Relaxed structures from a DFT study of B on Se's site in ZnSe (F-43m)

They can include metastable forms and reference structures, such as a clean host or a free molecule. Learned potentials proposed many of the starting structures, and made any amorphous part.

A periodic cell (BSe26Zn27, charge -3), relaxed in r2SCAN:
54
Lattice="-8.4998 0 8.4998 0 8.4998 8.4998 -8.4998 8.4998 0" pbc="T T T"
Zn -5.66 2.851 2.837
Zn -11.29 8.485 2.847
Zn -8.522 5.715 2.855
Se -7.065 7.1 4.228
Se -4.246 4.269 4.251
Se -9.921 9.924 4.257
Zn -8.511 8.483 5.622
Zn -8.5 2.839 5.742
Zn -5.725 5.688 5.664
Zn -14.151 8.485 5.71
Zn -11.333 11.318 5.663
Se -7.034 4.231 7.104
Se -9.903 7.059 7.092
Se -4.239 7.087 7.07
Se -12.737 9.924 7.075
Se -7.087 9.915 7.074
Se -9.916 12.767 7.078
Zn -11.259 2.84 8.497
Zn -8.498 5.599 8.501
Zn -14.139 5.717 8.473
Zn -11.372 8.482 8.484
Zn -5.659 8.502 8.489
Zn -8.503 11.352 8.493
Zn -11.333 14.189 8.548
Zn -14.403 11.068 8.746
Zn -16.705 8.783 8.791
Se -12.764 7.098 9.932
Se -7.079 7.074 9.917
Se -9.918 9.912 9.91
Se -4.241 9.912 9.921
B -15.583 9.984 9.906
Se -12.758 12.737 9.879
Se -7.079 12.761 9.915
Se -9.9 15.597 9.9
Se -9.895 4.229 9.965
Zn -14.464 8.787 11.027
Zn -16.75 11.066 11.088
Zn -11.331 5.688 11.275
Zn -8.506 8.501 11.34
Zn -11.395 11.343 11.34
Zn -14.162 14.106 11.335
Se -12.785 9.875 12.709
Se -15.621 12.733 12.734
Se -12.753 15.562 12.747
Se -9.925 7.087 12.759
Se -7.074 9.912 12.757
Se -9.908 12.717 12.755
Zn -14.156 11.342 14.096
Zn -11.334 8.601 14.163
Zn -16.946 14.188 14.161
Zn -11.329 14.153 14.167
Se -9.877 9.868 15.623
Se -12.743 12.717 15.585
Se -15.599 15.596 15.599

A periodic cell (BSe26Zn27, charge -1), relaxed in r2SCAN:
54
Lattice="-8.4998 0 8.4998 0 8.4998 8.4998 -8.4998 8.4998 0" pbc="T T T"
Zn -5.942 8.626 2.707
Zn -11.24 8.525 2.806
Se -9.771 9.986 4.119
Se -4.237 4.216 4.249
Se -7.085 7.036 4.272
Zn -0.006 5.648 5.65
Zn -8.499 8.518 5.614
Zn -11.33 5.684 5.665
Zn -5.655 5.651 5.678
Zn -14.164 8.52 5.715
Zn -11.334 11.289 5.66
Se -7.139 4.273 7.082
Se -4.24 7.067 7.085
Se -9.957 7.158 7.072
Se -7.072 9.916 7.068
Se -9.925 12.711 7.077
Se -12.891 9.988 7.21
Zn -11.25 2.818 8.477
Zn -14.137 5.671 8.494
Zn -8.553 5.725 8.475
Zn -11.423 8.524 8.52
Zn -5.654 8.511 8.495
Zn -8.496 11.316 8.507
Zn -11.343 14.148 8.515
Zn -16.712 8.624 8.627
Zn -6.164 2.859 8.836
Se -9.842 4.223 9.927
Se -7.079 7.096 9.916
B -15.582 9.714 9.923
Se -9.944 9.917 9.925
Se -4.217 9.919 9.905
Se -12.816 12.723 9.91
Se -7.082 12.742 9.914
Se -9.882 15.581 9.869
Se -12.784 7.086 9.959
Zn -16.512 11.354 11.012
Zn -11.323 5.653 11.305
Zn -8.508 8.51 11.336
Zn -5.668 11.319 11.321
Zn -8.525 14.173 11.334
Zn -11.405 11.32 11.355
Zn -14.108 14.228 11.358
Se -9.921 7.064 12.745
Se -12.787 9.838 12.724
Se -9.945 12.736 12.743
Se -7.089 9.918 12.762
Se -15.513 12.772 12.753
Se -12.7 15.659 12.761
Zn -14.105 11.318 14.147
Zn -11.328 8.528 14.165
Zn -8.553 11.318 14.189
Se -9.866 9.833 15.611
Se -12.709 12.735 15.591
Se -15.574 15.535 15.557

A periodic cell (BSe26Zn27, charge -1, atomic moments summing to 1.2 μB), relaxed in r2SCAN:
54
Lattice="-8.4998 0 8.4998 0 8.4998 8.4998 -8.4998 8.4998 0" pbc="T T T"
Zn -5.67 2.85 2.828
Zn -8.491 5.758 2.836
Zn -11.311 8.481 2.829
Se -7.031 7.13 4.238
Se -9.889 9.9 4.242
Se -4.241 4.249 4.256
Zn -8.508 2.861 5.673
Zn -11.324 5.677 5.675
Zn -5.683 5.674 5.673
Zn -8.485 8.478 5.666
Zn -2.824 8.499 5.675
Zn -11.325 11.336 5.673
Se -7.051 4.201 7.118
Se -9.896 7.065 7.109
Se -4.243 7.069 7.097
Se -12.759 9.901 7.108
Se -7.075 9.919 7.09
Se -9.908 12.751 7.094
Zn -11.316 2.861 8.498
Zn -8.491 5.618 8.512
Zn -14.158 5.757 8.513
Zn -11.34 8.479 8.52
Zn -5.662 8.505 8.509
Zn -8.481 11.349 8.518
Zn -11.323 14.177 8.537
Zn -8.332 0.379 8.626
Zn -14.364 11.103 8.657
Se -7.074 7.067 9.924
B -15.559 9.842 9.94
Se -9.911 9.92 9.924
Se -4.239 9.919 9.923
Se -12.788 12.688 9.889
Se -7.075 12.786 9.924
Se -9.869 15.65 9.871
Se -9.864 4.189 9.96
Se -12.773 7.14 9.978
Zn -14.313 8.844 11.228
Zn -16.805 11.104 11.174
Zn -11.326 5.673 11.31
Zn -8.489 8.505 11.336
Zn -14.159 14.12 11.335
Zn -11.338 11.358 11.351
Se -15.597 12.699 12.726
Se -9.898 12.784 12.737
Se -12.752 15.564 12.741
Se -9.904 7.069 12.754
Se -12.718 9.924 12.783
Se -7.075 9.919 12.758
Zn -14.142 11.358 14.17
Zn -16.968 14.177 14.177
Zn -14.164 16.98 14.18
Se -9.928 9.927 15.568
Se -12.754 12.783 15.609
Se -15.617 15.64 15.619

A periodic cell (BSe26Zn27, charge +1), relaxed in r2SCAN:
54
Lattice="-8.4998 0 8.4998 0 8.4998 8.4998 -8.4998 8.4998 0" pbc="T T T"
Zn -8.493 5.696 2.825
Zn -2.864 5.681 2.841
Zn -0.3 3.129 3.134
Se -7.059 7.108 4.226
Se -4.247 4.229 4.26
Se -9.926 9.858 4.267
Zn -5.66 5.69 5.637
Zn -8.452 8.474 5.693
Zn -2.835 8.452 5.663
Zn -11.341 11.32 5.679
Zn -5.643 11.303 5.696
Zn -8.507 14.186 5.699
Se -7.12 4.255 7.057
Se -9.913 7.074 7.08
Se -4.253 7.061 7.093
Se -12.752 9.85 7.091
Se -7.08 9.914 7.098
Se -9.92 12.732 7.086
Zn -5.401 3.103 8.234
Zn -8.448 0.208 8.507
Zn -14.163 5.681 8.497
Zn -8.488 5.701 8.508
Zn -11.302 8.467 8.544
Zn -5.659 8.504 8.496
Zn -8.489 11.346 8.511
Zn -2.863 11.307 8.473
Zn -11.293 14.198 8.499
Se -9.942 4.254 9.877
Se -12.766 7.094 9.934
Se -7.082 7.093 9.916
B -15.541 9.189 9.882
Se -9.903 9.912 9.918
Se -4.258 9.916 9.915
Se -7.08 12.761 9.916
Se -9.874 15.625 9.89
Se -12.721 12.755 9.956
Zn -5.678 5.703 11.321
Zn -8.504 8.503 11.339
Zn -2.853 8.48 11.287
Zn -14.189 8.674 11.297
Zn -5.675 11.347 11.323
Zn -11.3 11.308 11.356
Se -9.909 7.058 12.743
Se -7.081 9.915 12.738
Se -9.907 12.766 12.738
Se -12.744 15.576 12.745
Se -12.724 9.903 12.77
Se -15.543 12.754 12.778
Zn -5.707 8.47 14.136
Zn -8.521 11.313 14.129
Zn -11.331 14.162 14.161
Se -9.941 9.908 15.548
Se -12.75 12.757 15.581
Se -15.597 15.599 15.603

A periodic cell (BSe26Zn27, charge +1, atomic moments summing to 1.3 μB), relaxed in r2SCAN:
54
Lattice="-8.4998 0 8.4998 0 8.4998 8.4998 -8.4998 8.4998 0" pbc="T T T"
Zn -2.836 2.855 0.045
Zn -5.655 5.663 0.045
Zn -2.844 0.045 2.845
Zn -8.453 5.663 2.846
Zn -2.838 5.666 2.838
Se -4.253 4.239 4.247
Se -7.058 7.119 4.222
Se -9.874 9.921 4.229
Zn -0.024 5.651 5.638
Zn -2.875 8.491 5.625
Zn -5.656 0.044 5.654
Zn -2.835 2.843 5.664
Zn -8.453 2.855 5.662
Zn -11.306 5.696 5.692
Zn -5.663 5.666 5.661
Zn -8.489 8.502 5.67
Se -7.052 4.212 7.131
Se -9.889 7.088 7.109
Se -4.259 7.084 7.079
Se -12.77 9.919 7.123
Se -7.075 9.921 7.083
Se -9.916 12.741 7.085
Zn -0.352 8.173 8.151
Zn -2.866 5.649 8.476
Zn -8.485 5.659 8.512
Zn -11.327 8.503 8.508
Zn -5.679 8.509 8.503
Zn -8.497 11.327 8.502
Zn -14.203 11.277 8.624
Se -9.867 4.215 9.945
Se -12.775 7.117 9.938
Se -7.075 7.082 9.925
Se -9.915 9.92 9.923
Se -4.253 9.912 9.914
Se -7.081 12.738 9.918
Se -9.937 15.554 9.945
Se -12.75 12.747 9.96
B -15.206 10.292 10.294
Zn -8.497 8.509 11.32
Zn -14.204 8.63 11.292
Zn -16.869 11.28 11.294
Zn -5.667 11.331 11.331
Zn -5.643 5.724 11.357
Zn -11.279 11.367 11.353
Se -9.918 7.084 12.742
Se -7.084 9.912 12.745
Se -12.755 9.976 12.745
Se -15.541 12.751 12.752
Se -9.884 12.774 12.776
Se -12.721 15.607 12.778
Zn -14.146 11.371 14.22
Se -9.953 9.95 15.545
Se -12.721 12.776 15.616
Se -15.557 15.558 15.565

A periodic cell (BSe26Zn27, charge -2, atomic moments summing to 0.6 μB), relaxed in r2SCAN:
54
Lattice="-8.4998 0 8.4998 0 8.4998 8.4998 -8.4998 8.4998 0" pbc="T T T"
Zn -6.019 8.688 2.669
Zn -5.655 2.83 2.831
Zn -11.241 8.506 2.834
Se -9.83 9.969 4.192
Se -4.23 4.237 4.253
Se -7.091 7.059 4.265
Zn -8.522 8.499 5.637
Zn -11.323 5.657 5.672
Zn -5.666 5.67 5.664
Zn -14.134 8.501 5.705
Zn -11.332 11.268 5.664
Se -7.101 4.263 7.071
Se -9.94 7.105 7.097
Se -4.231 7.077 7.082
Se -7.075 9.91 7.077
Se -12.824 9.972 7.146
Se -9.927 12.732 7.08
Zn -11.222 2.819 8.5
Zn -14.122 5.686 8.499
Zn -8.532 5.663 8.493
Zn -11.418 8.506 8.503
Zn -5.648 8.505 8.499
Zn -8.501 11.329 8.503
Zn -11.335 14.162 8.541
Zn -16.656 8.665 8.665
Zn -6.105 2.754 8.765
Se -7.074 7.079 9.919
B -15.581 9.844 9.908
Se -9.939 9.911 9.919
Se -4.211 9.911 9.918
Se -12.806 12.715 9.882
Se -7.078 12.745 9.918
Se -9.875 15.595 9.875
Se -9.839 4.211 9.966
Se -12.786 7.102 9.962
Zn -16.55 11.237 11.086
Zn -11.324 5.664 11.279
Zn -8.505 8.503 11.336
Zn -11.419 11.32 11.344
Zn -14.119 14.169 11.347
Zn -8.531 14.185 11.34
Se -12.803 9.842 12.716
Se -9.937 12.717 12.737
Se -12.708 15.603 12.749
Se -9.923 7.073 12.751
Se -7.075 9.909 12.761
Se -15.542 12.759 12.767
Zn -14.11 11.323 14.148
Zn -11.325 8.564 14.163
Zn -8.534 11.319 14.198
Zn -16.99 14.161 14.162
Se -9.849 9.835 15.621
Se -12.705 12.717 15.609
Se -15.564 15.548 15.565

A periodic cell (BSe26Zn27, atomic moments summing to 0.6 μB), relaxed in r2SCAN:
54
Lattice="-8.4998 0 8.4998 0 8.4998 8.4998 -8.4998 8.4998 0" pbc="T T T"
Zn -8.491 5.737 2.821
Zn -2.859 5.689 2.832
Zn -0.277 3.104 3.118
Se -7.036 7.124 4.222
Se -4.251 4.24 4.257
Se -9.941 9.87 4.284
Zn -5.682 5.678 5.661
Zn -8.444 8.469 5.679
Zn -2.833 8.479 5.668
Zn -11.371 11.338 5.712
Zn -5.625 11.29 5.686
Zn -8.497 14.195 5.704
Se -7.067 4.209 7.099
Se -9.904 7.067 7.074
Se -4.249 7.063 7.093
Se -12.776 9.876 7.111
Se -7.079 9.917 7.101
Se -9.918 12.743 7.097
Zn -8.327 0.27 8.539
Zn -14.151 5.692 8.498
Zn -8.462 5.668 8.474
Zn -11.319 8.472 8.509
Zn -5.66 8.493 8.499
Zn -8.497 11.342 8.523
Zn -2.846 11.295 8.46
Zn -11.325 14.179 8.53
Zn -14.331 11.157 8.592
B -15.308 9.558 9.688
Se -9.935 4.25 9.878
Se -12.754 7.099 9.93
Se -7.084 7.078 9.919
Se -9.923 9.913 9.92
Se -4.257 9.919 9.915
Se -12.794 12.689 9.883
Se -7.077 12.769 9.915
Se -9.862 15.648 9.863
Zn -14.242 8.725 11.208
Zn -5.643 5.658 11.29
Zn -8.501 8.512 11.334
Zn -2.834 8.471 11.277
Zn -11.351 11.345 11.339
Zn -5.683 11.344 11.332
Se -9.906 7.066 12.746
Se -9.899 12.765 12.716
Se -12.735 15.562 12.726
Se -12.727 9.891 12.757
Se -7.082 9.913 12.754
Se -15.54 12.753 12.783
Zn -11.316 14.154 14.147
Zn -14.163 16.973 14.143
Zn -8.514 11.351 14.159
Se -9.916 9.899 15.557
Se -12.745 12.754 15.581
Se -15.578 15.604 15.594

A periodic cell (BSe26Zn27, atomic moments summing to 1.8 μB), relaxed in r2SCAN:
54
Lattice="-8.4998 0 8.4998 0 8.4998 8.4998 -8.4998 8.4998 0" pbc="T T T"
Zn -8.503 5.673 2.841
Zn -11.329 8.499 2.839
Se -4.252 4.253 4.244
Se -7.078 7.113 4.218
Se -9.893 9.922 4.228
Zn -8.499 2.838 5.689
Zn -2.832 2.857 5.664
Zn -11.33 5.665 5.667
Zn -5.667 5.685 5.662
Zn -14.159 8.499 5.67
Zn -8.503 8.499 5.66
Se -7.058 4.218 7.113
Se -9.908 7.072 7.085
Se -4.248 7.091 7.084
Se -12.766 9.922 7.104
Se -7.08 9.915 7.077
Se -9.908 12.752 7.087
Zn -11.31 2.838 8.497
Zn -8.496 5.65 8.499
Zn -14.157 5.673 8.492
Zn -2.829 5.683 8.498
Zn -11.333 8.498 8.491
Zn -5.672 8.513 8.506
Zn -8.492 11.33 8.503
Zn -16.851 8.648 8.647
Zn -14.304 11.187 8.643
Se -9.884 4.218 9.936
Se -12.777 7.113 9.915
Se -7.08 7.076 9.916
B -15.583 9.936 9.913
Se -9.918 9.915 9.916
Se -4.241 9.915 9.916
Se -12.774 12.719 9.9
Se -7.08 12.751 9.916
Se -9.885 15.609 9.916
Zn -14.314 8.655 11.179
Zn -16.855 11.186 11.188
Zn -11.335 5.685 11.33
Zn -8.49 8.512 11.324
Zn -11.347 11.339 11.336
Zn -5.669 11.329 11.327
Zn -14.165 14.154 11.332
Se -9.913 7.091 12.748
Se -12.783 9.901 12.711
Se -15.597 12.718 12.72
Se -12.749 15.571 12.749
Se -7.081 9.915 12.756
Se -9.913 12.738 12.754
Zn -14.161 11.338 14.146
Zn -8.496 5.682 14.165
Zn -11.333 8.519 14.163
Se -9.878 9.897 15.62
Se -12.744 12.738 15.581
Se -15.582 15.609 15.612

A periodic cell (BSe26Zn27, charge +1), relaxed in r2SCAN:
54
Lattice="-8.4998 0 8.4998 0 8.4998 8.4998 -8.4998 8.4998 0" pbc="T T T"
Zn -8.504 5.732 2.808
Zn -2.879 5.694 2.829
Zn -0.28 3.113 3.095
Se -7.071 7.134 4.221
Se -4.26 4.242 4.251
Se -9.927 9.867 4.251
Zn -5.687 5.713 5.624
Zn -2.846 2.825 5.668
Zn -11.333 5.686 5.655
Zn -0.014 5.7 5.714
Zn -8.464 8.492 5.691
Zn -2.833 8.468 5.659
Zn -5.64 11.337 5.702
Se -7.132 4.251 7.049
Se -9.924 7.091 7.088
Se -4.258 7.073 7.077
Se -12.761 9.861 7.086
Se -7.081 9.929 7.088
Se -9.924 12.729 7.086
Zn -5.348 3.181 8.191
Zn -8.494 0.227 8.543
Zn -14.179 5.729 8.496
Zn -8.494 5.708 8.503
Zn -2.809 5.702 8.494
Zn -11.324 8.473 8.548
Zn -5.664 8.515 8.491
Zn -2.878 11.327 8.467
Zn -8.489 11.359 8.514
Se -9.94 4.262 9.865
Se -7.084 7.09 9.909
B -15.592 9.225 9.935
Se -9.915 9.919 9.907
Se -4.27 9.928 9.91
Se -7.089 12.792 9.911
Se -9.912 15.623 9.88
Se -12.796 7.124 9.953
Se -12.722 12.775 9.959
Zn -5.687 5.709 11.318
Zn -8.523 8.496 11.322
Zn -2.868 8.495 11.279
Zn -14.204 8.721 11.33
Zn -11.299 11.328 11.341
Zn -5.691 11.36 11.316
Se -9.918 7.061 12.739
Se -7.099 9.91 12.715
Se -9.91 12.785 12.73
Se -12.764 15.591 12.742
Se -12.719 9.937 12.773
Se -15.557 12.767 12.773
Zn -5.728 8.482 14.137
Zn -8.537 11.31 14.105
Se -9.951 9.929 15.557
Se -12.758 12.794 15.589
Se -15.63 15.639 15.62

A periodic cell (BSe63Zn64, charge -1, atomic moments summing to 1.2 μB), relaxed in r2SCAN:
128
Lattice="-11.333 0 11.333 0 11.333 11.333 -11.333 11.333 0" pbc="T T T"
Zn -8.505 5.681 2.828
Zn -11.335 8.571 2.817
Zn -14.109 11.321 2.807
Se -4.236 4.241 4.239
Se -7.081 7.085 4.248
Se -12.718 12.74 4.249
Se -9.905 9.937 4.264
Zn -14.145 14.158 5.649
Zn -11.334 5.693 5.651
Zn -5.66 5.662 5.655
Zn -14.165 8.504 5.661
Zn -8.5 8.512 5.662
Zn -2.835 8.483 5.652
Zn -16.982 11.334 5.655
Zn -11.345 11.305 5.678
Zn -5.669 11.328 5.67
Zn -11.325 16.974 5.657
Se -7.08 4.245 7.08
Se -9.912 7.081 7.086
Se -4.249 7.072 7.086
Se -12.765 9.905 7.11
Se -7.075 9.904 7.102
Se -9.913 12.746 7.082
Se -15.583 12.752 7.084
Se -12.751 15.577 7.089
Zn -8.504 5.647 8.508
Zn -14.171 5.671 8.499
Zn -17.001 8.505 8.507
Zn -11.334 8.487 8.507
Zn -5.661 8.487 8.521
Zn -14.184 11.334 8.512
Zn -8.501 11.332 8.501
Zn -17.02 14.158 8.519
Zn -11.326 14.161 8.502
Zn -5.652 14.17 8.516
Zn -14.172 16.996 8.514
Se -9.933 4.23 9.903
Se -12.754 7.073 9.931
Se -7.087 7.063 9.929
Se -15.605 9.925 9.94
Se -9.915 9.908 9.922
Se -4.241 9.912 9.926
Se -18.449 12.744 9.921
Se -12.752 12.748 9.923
Se -7.08 12.747 9.921
Se -15.595 15.574 9.929
Se -9.916 15.587 9.921
Se -12.749 18.42 9.922
Zn -11.059 0.336 11.349
Zn -14.119 2.842 11.34
Zn -11.35 5.625 11.34
Zn -16.993 5.684 11.335
Zn -14.18 8.496 11.336
Zn -8.506 8.485 11.342
Zn -11.335 11.327 11.336
Zn -5.656 11.336 11.339
Zn -14.175 14.159 11.347
Zn -8.498 14.172 11.335
Zn -11.327 17.015 11.342
Zn -8.792 2.588 11.377
Zn -19.829 8.57 11.355
Zn -17.06 11.322 11.362
Zn -17.046 16.951 11.369
Zn -14.116 19.878 11.368
Se -9.918 7.055 12.749
Se -7.081 9.909 12.749
Se -4.227 12.748 12.745
Se -18.512 15.493 12.699
Se -15.584 18.414 12.736
Se -12.658 21.342 12.683
Se -12.658 4.159 12.8
Se -15.58 7.081 12.766
Se -12.75 9.908 12.753
Se -18.504 10.005 12.821
B -21.243 12.693 12.751
Se -15.605 12.748 12.757
Se -9.916 12.747 12.75
Se -12.751 15.586 12.752
Se -7.081 15.586 12.75
Se -9.916 18.445 12.752
Zn -14.119 5.619 14.134
Zn -17.046 8.544 14.138
Zn -20.113 11.661 14.147
Zn -22.391 13.92 14.119
Zn -11.326 8.485 14.16
Zn -14.177 11.335 14.162
Zn -8.498 11.326 14.165
Zn -17.052 14.172 14.157
Zn -11.335 14.171 14.166
Zn -5.657 14.159 14.155
Zn -19.819 16.959 14.158
Zn -14.173 17.015 14.166
Zn -16.987 19.827 14.165
Se -12.742 7.06 15.574
Se -15.586 9.909 15.58
Se -9.917 9.908 15.579
Se -18.421 12.747 15.61
Se -12.752 12.746 15.58
Se -7.08 12.747 15.578
Se -21.232 15.556 15.591
Se -15.6 15.585 15.564
Se -9.916 15.586 15.58
Se -18.415 18.405 15.569
Se -12.744 18.443 15.56
Se -15.563 21.256 15.562
Zn -11.331 11.333 17
Zn -19.801 14.183 17.024
Zn -14.182 14.17 16.983
Zn -8.505 14.161 16.999
Zn -16.997 17.003 16.998
Zn -19.833 19.819 16.994
Se -12.754 9.904 18.403
Se -9.919 12.747 18.418
Se -15.583 12.751 18.416
Se -18.397 15.603 18.448
Se -12.771 15.607 18.381
Se -21.254 18.412 18.414
Se -15.585 18.425 18.416
Se -18.402 21.238 18.391
Zn -11.329 8.513 19.842
Zn -14.162 11.329 19.83
Zn -11.364 14.19 19.803
Zn -19.831 17.024 19.847
Zn -19.818 22.641 19.823
Se -12.745 12.754 21.22
Se -21.259 21.274 21.242
Se -15.568 15.587 21.267
Se -18.423 18.442 21.273

A periodic cell (BSe63Zn64, charge -2, atomic moments summing to 0.6 μB), relaxed in r2SCAN:
128
Lattice="-11.333 0 11.333 0 11.333 11.333 -11.333 11.333 0" pbc="T T T"
Zn -8.891 11.512 2.704
Zn -5.64 2.821 2.824
Zn -11.361 8.531 2.831
Zn -14.066 11.344 2.829
Se -4.233 4.238 4.248
Se -12.659 12.802 4.187
Se -7.079 7.074 4.252
Se -9.939 9.881 4.287
Zn -11.364 11.337 5.634
Zn -14.12 14.119 5.623
Zn -5.662 5.651 5.662
Zn -14.169 8.503 5.665
Zn -8.51 8.496 5.669
Zn -16.978 11.328 5.663
Se -7.082 4.239 7.087
Se -9.928 7.077 7.088
Se -4.25 7.077 7.084
Se -12.767 9.92 7.093
Se -7.081 9.91 7.089
Se -9.917 12.748 7.074
Se -15.584 12.756 7.085
Se -12.753 15.572 7.081
Zn -8.508 5.663 8.503
Zn -16.997 8.503 8.505
Zn -11.344 8.505 8.497
Zn -5.664 8.504 8.511
Zn -19.805 11.337 8.536
Zn -14.191 11.329 8.506
Zn -8.504 11.341 8.491
Zn -17.049 14.119 8.544
Zn -11.327 14.158 8.493
Zn -14.173 16.983 8.507
Se -9.957 4.286 9.89
Se -12.775 7.106 9.916
Se -7.083 7.078 9.924
Se -15.617 9.938 9.937
Se -9.918 9.918 9.919
Se -4.237 9.914 9.92
Se -12.76 12.748 9.92
Se -7.074 12.745 9.92
Se -15.603 15.571 9.922
Se -9.913 15.577 9.919
Se -12.755 18.407 9.917
Se -18.507 12.802 9.982
Zn -14.072 2.822 11.339
Zn -16.977 5.66 11.331
Zn -11.378 5.663 11.331
Zn -19.807 8.533 11.338
Zn -14.197 8.513 11.334
Zn -8.506 8.495 11.341
Zn -17.104 11.343 11.341
Zn -11.342 11.334 11.333
Zn -5.638 11.342 11.342
Zn -14.196 14.155 11.346
Zn -8.491 14.166 11.333
Zn -11.329 17.007 11.341
Zn -17.04 16.961 11.369
Zn -14.13 19.861 11.37
Zn -22.279 11.508 11.469
Zn -8.975 2.73 11.555
B -21.249 12.687 12.75
Se -18.49 15.542 12.715
Se -12.758 15.576 12.749
Se -15.586 18.41 12.742
Se -12.689 21.285 12.703
Se -12.675 4.207 12.792
Se -15.58 7.076 12.761
Se -9.917 7.076 12.751
Se -12.759 9.919 12.754
Se -7.074 9.918 12.75
Se -18.48 9.953 12.8
Se -15.622 12.745 12.752
Se -9.917 12.746 12.751
Se -4.212 12.746 12.752
Se -7.075 15.576 12.752
Se -9.917 18.421 12.752
Zn -22.188 14.061 13.95
Zn -14.127 5.628 14.133
Zn -17.039 8.529 14.13
Zn -11.329 8.496 14.161
Zn -14.196 11.343 14.161
Zn -8.492 11.334 14.168
Zn -17.093 14.154 14.164
Zn -11.342 14.166 14.167
Zn -19.79 16.999 14.173
Zn -14.19 16.992 14.171
Zn -8.505 17.006 14.161
Zn -16.969 19.846 14.168
Se -12.75 7.079 15.58
Se -15.598 9.914 15.582
Se -9.915 9.918 15.583
Se -18.474 12.7 15.555
Se -12.756 12.745 15.582
Se -7.075 12.747 15.584
Se -21.207 15.62 15.615
Se -15.614 15.562 15.566
Se -9.92 15.577 15.583
Se -18.389 18.438 15.588
Se -12.766 18.404 15.58
Se -15.55 21.27 15.567
Zn -14.171 8.505 16.99
Zn -11.329 11.341 17.013
Zn -17.033 11.365 16.976
Zn -19.793 14.163 16.983
Zn -14.189 14.168 16.994
Zn -8.508 14.157 17.01
Zn -22.659 16.996 16.999
Zn -16.993 16.997 17
Zn -11.347 16.999 16.999
Zn -19.823 19.838 17.004
Se -12.752 9.91 18.414
Se -15.581 12.737 18.418
Se -9.917 12.748 18.431
Se -18.393 15.58 18.434
Se -12.768 15.579 18.406
Se -21.237 18.41 18.415
Se -15.582 18.417 18.419
Se -18.401 21.252 18.411
Zn -16.972 14.167 19.843
Zn -19.818 17 19.837
Zn -14.171 16.997 19.837
Zn -22.657 19.828 19.832
Zn -14.132 11.364 19.861
Zn -11.37 14.161 19.858
Se -21.23 21.213 21.215
Se -12.691 12.698 21.283
Se -15.55 15.564 21.271
Se -18.401 18.405 21.257

A periodic cell (BSe63Zn64, atomic moments summing to 0.6 μB), relaxed in r2SCAN:
128
Lattice="-11.333 0 11.333 0 11.333 11.333 -11.333 11.333 0" pbc="T T T"
Zn -8.506 5.684 2.829
Zn -2.855 5.677 2.834
Zn -5.677 8.508 2.834
Zn -11.32 8.568 2.818
Zn -0.283 3.1 3.123
Se -4.247 4.235 4.249
Se -9.865 9.966 4.208
Se -7.081 7.08 4.255
Se -12.768 12.704 4.274
Zn -8.51 8.52 5.648
Zn -11.33 5.685 5.65
Zn -5.673 5.663 5.668
Zn -2.831 8.492 5.664
Zn -11.279 11.295 5.668
Zn -5.659 11.321 5.673
Zn -8.463 14.124 5.69
Zn -14.195 14.162 5.698
Zn -11.331 17.016 5.695
Se -7.086 4.237 7.084
Se -9.909 7.078 7.087
Se -4.246 7.071 7.083
Se -12.748 9.918 7.076
Se -7.082 9.906 7.089
Se -15.604 12.741 7.104
Se -9.924 12.751 7.095
Se -12.748 15.572 7.086
Zn -8.508 5.646 8.512
Zn -17 8.501 8.499
Zn -11.335 8.496 8.495
Zn -5.668 8.49 8.502
Zn -0.002 8.515 8.517
Zn -14.16 11.329 8.504
Zn -8.497 11.33 8.5
Zn -2.837 11.321 8.491
Zn -17.035 14.159 8.533
Zn -11.333 14.169 8.517
Zn -14.169 16.998 8.513
Zn -8.497 17.001 8.507
Se -9.916 4.204 9.941
Se -12.753 7.072 9.916
Se -7.088 7.069 9.921
Se -15.578 9.912 9.915
Se -9.917 9.909 9.915
Se -4.253 9.909 9.916
Se -18.442 12.711 9.938
Se -12.751 12.744 9.922
Se -7.08 12.749 9.912
Se -15.589 15.57 9.922
Se -9.915 15.587 9.925
Se -12.752 18.416 9.921
Zn -11.303 5.671 11.306
Zn -19.822 8.529 11.334
Zn -14.164 8.499 11.332
Zn -8.503 8.495 11.332
Zn -17.008 11.3 11.35
Zn -11.331 11.332 11.335
Zn -5.667 11.333 11.329
Zn -2.856 14.131 11.299
Zn -14.166 14.165 11.341
Zn -8.498 14.168 11.332
Zn -17.031 16.965 11.347
Zn -11.329 17.016 11.342
Zn -5.673 17.003 11.329
Zn -14.134 19.87 11.349
Zn -11.162 0.281 11.354
Zn -19.997 13.972 11.409
B -20.986 12.394 12.529
Se -12.762 4.246 12.716
Se -15.583 7.078 12.749
Se -7.083 9.91 12.746
Se -15.584 12.742 12.742
Se -9.916 12.75 12.748
Se -18.484 15.503 12.726
Se -7.088 15.588 12.748
Se -15.587 18.413 12.733
Se -9.913 18.433 12.748
Se -12.672 21.331 12.689
Se -9.927 7.076 12.756
Se -18.428 9.925 12.78
Se -12.754 9.914 12.75
Se -4.257 12.752 12.757
Se -12.746 15.585 12.75
Zn -19.902 11.568 14.045
Zn -8.479 5.661 14.125
Zn -2.825 11.297 14.109
Zn -11.338 8.506 14.168
Zn -14.174 11.337 14.166
Zn -8.503 11.332 14.162
Zn -17.014 14.163 14.166
Zn -11.335 14.171 14.167
Zn -5.682 14.17 14.164
Zn -14.161 17.015 14.162
Zn -16.997 19.828 14.162
Se -12.741 7.063 15.578
Se -15.577 9.903 15.585
Se -9.918 9.914 15.583
Se -18.393 12.739 15.604
Se -12.751 12.747 15.58
Se -7.088 12.745 15.581
Se -21.213 15.58 15.605
Se -15.58 15.583 15.568
Se -9.915 15.585 15.577
Se -18.419 18.399 15.574
Se -12.731 18.439 15.558
Se -15.572 21.251 15.572
Zn -8.498 8.496 16.988
Zn -11.336 11.338 17
Zn -5.668 11.33 16.987
Zn -14.17 14.167 16.992
Zn -8.509 14.166 16.996
Zn -16.99 16.997 16.993
Zn -14.158 19.83 16.987
Se -12.749 9.906 18.41
Se -15.579 12.743 18.416
Se -9.91 12.741 18.412
Se -18.415 15.589 18.417
Se -12.743 15.587 18.396
Se -21.246 18.421 18.424
Se -15.582 18.419 18.411
Se -18.411 21.241 18.401
Zn -16.994 14.168 19.826
Zn -11.343 14.172 19.82
Zn -14.164 16.997 19.817
Zn -19.841 22.635 19.827
Se -12.766 12.754 21.219
Se -15.583 15.59 21.248
Se -18.417 18.418 21.25
Se -21.262 21.263 21.263
